Relaxed structures: SrPt4Ga2Al

In SrPt4Ga2Al, one Sr atom in 4 was replaced by Na or Ca. All runs used one cell of 32 atoms, in which the atoms and the lattice relaxed.

SrPt4Ga2Al (R-3m), relaxed in r2SCAN:
{"group": "R-3m", "cell": {"a": 4.285, "c": 27.482}, "sites": [["Al", "3b", 0, 0, 0.5], ["Ga", "6c", 0, 0, 0.2434], ["Pt", "6c", 0, 0, 0.1387], ["Pt", "6c", 0, 0, 0.4114], ["Sr", "3a", 0, 0, 0]]}

SrPt4Ga2Al (R-3m), relaxed in PBEsol:
{"group": "R-3m", "cell": {"a": 4.274, "c": 27.113}, "sites": [["Al", "3b", 0, 0, 0.5], ["Ga", "6c", 0, 0, 0.2436], ["Pt", "6c", 0, 0, 0.138], ["Pt", "6c", 0, 0, 0.4105], ["Sr", "3a", 0, 0, 0]]}

Na substituting for Sr in SrPt4Ga2Al (R-3m), 1 in 4, relaxed in r2SCAN:
{"group": "R-3m", "cell": {"a": 8.564, "c": 27.227}, "sites": [["Al", "3b", 0, 0, 0.5], ["Al", "9d", 0, 0.5, 0.5], ["Ga", "6c", 0, 0, 0.2421], ["Ga", "18h", 0.0011, 0.5006, 0.7546], ["Na", "3a", 0, 0, 0], ["Pt", "6c", 0, 0, 0.1378], ["Pt", "6c", 0, 0, 0.4108], ["Pt", "18h", 0, 0.5, 0.5888], ["Pt", "18h", 0.0009, 0.5005, 0.1381], ["Sr", "9e", 0, 0.5, 0]]}

Na substituting for Sr in SrPt4Ga2Al (R-3m), 1 in 4, relaxed in PBEsol:
{"group": "R-3m", "cell": {"a": 8.544, "c": 26.853}, "sites": [["Al", "3b", 0, 0, 0.5], ["Al", "9d", 0, 0.5, 0.5], ["Ga", "6c", 0, 0, 0.2426], ["Ga", "18h", 0.0011, 0.5005, 0.7546], ["Na", "3a", 0, 0, 0], ["Pt", "6c", 0, 0, 0.137], ["Pt", "6c", 0, 0, 0.41], ["Pt", "18h", 0.0001, 0.5001, 0.4102], ["Pt", "18h", 0.0008, 0.5004, 0.1375], ["Sr", "9e", 0, 0.5, 0]]}

Ca substituting for Sr in SrPt4Ga2Al (R-3m), 1 in 4, relaxed in r2SCAN:
{"group": "R-3m", "cell": {"a": 8.563, "c": 27.209}, "sites": [["Al", "3b", 0, 0, 0.5], ["Al", "9d", 0, 0.5, 0.5], ["Ca", "3a", 0, 0, 0], ["Ga", "6c", 0, 0, 0.2428], ["Ga", "18h", 0.0007, 0.5003, 0.755], ["Pt", "6c", 0, 0, 0.1384], ["Pt", "6c", 0, 0, 0.411], ["Pt", "18h", 0.0001, 0.5, 0.1382], ["Pt", "18h", 0.0015, 0.5007, 0.5897], ["Sr", "9e", 0, 0.5, 0]]}

Ca substituting for Sr in SrPt4Ga2Al (R-3m), 1 in 4, relaxed in PBEsol:
{"group": "R-3m", "cell": {"a": 8.545, "c": 26.814}, "sites": [["Al", "3b", 0, 0, 0.5], ["Al", "9d", 0, 0.5, 0.5], ["Ca", "3a", 0, 0, 0], ["Ga", "6c", 0, 0, 0.2433], ["Ga", "18h", 0.0006, 0.5003, 0.7548], ["Pt", "6c", 0, 0, 0.1376], ["Pt", "6c", 0, 0, 0.41], ["Pt", "18h", 0.0001, 0.5, 0.8624], ["Pt", "18h", 0.0014, 0.5007, 0.5907], ["Sr", "9e", 0, 0.5, 0]]}
